Relaxed structures: Cd4MnS5

One point defect at a time was put into Cd4MnS5: S vacancy (site 1 of 5); Cd vacancy (site 1 of 4); Cd vacancy (site 4 of 4). The perfect cell has 30 atoms. Its lattice was held, and the atoms relaxed.

Cd4MnS5 (Cm), spin-polarized, relaxed in PBEsol (GPAW):
{"group": "Cm", "cell": {"a": 7.065, "b": 4.079, "c": 16.739, "beta": 98.09}, "sites": [["Cd", "2a", 0.002, 0, 0.0059], ["Cd", "2a", 0.1006, 0.5, 0.8017], ["Cd", "2a", 0.1991, 0, 0.5974], ["Cd", "2a", 0.2977, 0.5, 0.3929], ["Mn", "2a", 0.4005, 0, 0.2021], ["S", "2a", 0.05, 0.5, 0.6501], ["S", "2a", 0.1487, 0, 0.4458], ["S", "2a", 0.2468, 0.5, 0.2409], ["S", "2a", 0.353, 0, 0.0589], ["S", "2a", 0.4515, 0.5, 0.8543]]}

A neutral S vacancy (site 1 of 5) in Cd4MnS5 (Cm), 30-atom cell, spin-polarized, relaxed in PBEsol (GPAW):
29
Lattice="-6.1183 3.5324 0 6.1183 3.5324 0 -2.0394 -1.1775 -16.5728" pbc="T T T"
Cd 0 2.354 -16.454
Cd 4.078 2.356 -16.454
S -6.003 1.244 -15.744
S -2.159 1.247 -15.746
S -4.078 4.571 -15.746
Mn -2.081 1.203 -13.351
Mn -4.077 4.661 -13.351
Mn 0.034 4.73 -13.35
S -0.029 0.015 -12.621
S -2.014 3.547 -12.601
S 2.038 3.499 -12.621
Cd -0.007 0.003 -10.072
Cd 2.039 3.524 -10.072
Cd -2.033 3.536 -10.041
S -4.088 2.35 -9.133
S 0.009 2.349 -9.112
S 4.078 2.365 -9.112
Cd -4.097 2.344 -6.588
Cd 0.022 2.34 -6.569
Cd 4.077 2.381 -6.569
S -2.043 1.221 -5.635
S -4.043 4.685 -5.635
S -0.032 4.691 -5.642
Cd -2.045 1.47 -3.081
Cd -3.828 4.558 -3.081
Cd -0.225 4.58 -3.091
S -0.004 0.006 -2.422
S 2.042 3.526 -2.422
Cd -2.042 3.531 -0.583

A neutral Cd vacancy (site 1 of 4) in Cd4MnS5 (Cm), 30-atom cell, spin-polarized, relaxed in PBEsol (GPAW):
29
Lattice="-6.1183 3.5324 0 6.1183 3.5324 0 -2.0394 -1.1775 -16.5728" pbc="T T T"
Cd -4.078 2.354 -16.471
Cd 0 2.356 -16.471
S -2.038 1.157 -15.561
S 2.056 1.187 -15.559
S -0.017 4.721 -15.561
Mn -2.037 1.181 -13.347
Mn 2.041 1.178 -13.346
Mn 0.004 4.71 -13.347
S 0.01 0.006 -12.672
S -2.038 3.524 -12.671
S 2.033 3.538 -12.671
Cd 0.004 0.003 -10.088
Cd -2.04 3.526 -10.087
Cd 2.034 3.535 -10.087
S -4.08 2.354 -9.21
S -0.001 2.355 -9.21
S 4.078 2.354 -9.225
Cd -4.081 2.356 -6.634
Cd 0 2.353 -6.634
Cd 4.081 2.356 -6.647
S -2.04 1.175 -5.777
S 2.042 1.179 -5.776
S -0.002 4.71 -5.777
Cd -1.946 1.122 -3.197
Cd 1.945 1.123 -3.197
Cd -0.002 4.818 -3.197
S -2.041 3.531 -2.405
S 2.037 3.532 -2.405
S -0.001 -0.001 -2.187

A neutral Cd vacancy (site 4 of 4) in Cd4MnS5 (Cm), 30-atom cell, spin-polarized, relaxed in PBEsol (GPAW):
29
Lattice="-6.1183 3.5324 0 6.1183 3.5324 0 -2.0394 -1.1775 -16.5728" pbc="T T T"
Cd -4.071 2.36 -16.465
Cd -0.01 2.36 -16.458
Cd -2.04 5.876 -16.458
S -2.042 1.169 -15.511
S 2.031 1.179 -15.511
S 0.007 4.714 -15.512
Mn -2.04 1.21 -13.162
Mn -4.051 4.693 -13.162
Mn -0.027 4.694 -13.162
S -2.04 3.532 -12.653
S -0.001 0 -12.572
S 2.039 3.532 -12.572
Cd 0.001 0.002 -9.807
Cd 2.042 3.532 -9.807
S -3.944 2.433 -9.294
S -0.134 2.434 -9.294
S -2.038 5.731 -9.294
Cd -4.061 2.365 -6.812
Cd -0.014 2.364 -6.812
Cd -2.039 5.871 -6.812
S -2.038 1.165 -5.833
S 2.03 1.185 -5.833
S 0.013 4.717 -5.835
Cd -2.041 1.174 -3.341
Cd 2.036 1.178 -3.341
Cd 0.002 4.711 -3.345
S -6.12 3.531 -2.381
S -2.04 3.532 -2.389
S 2.037 3.532 -2.381
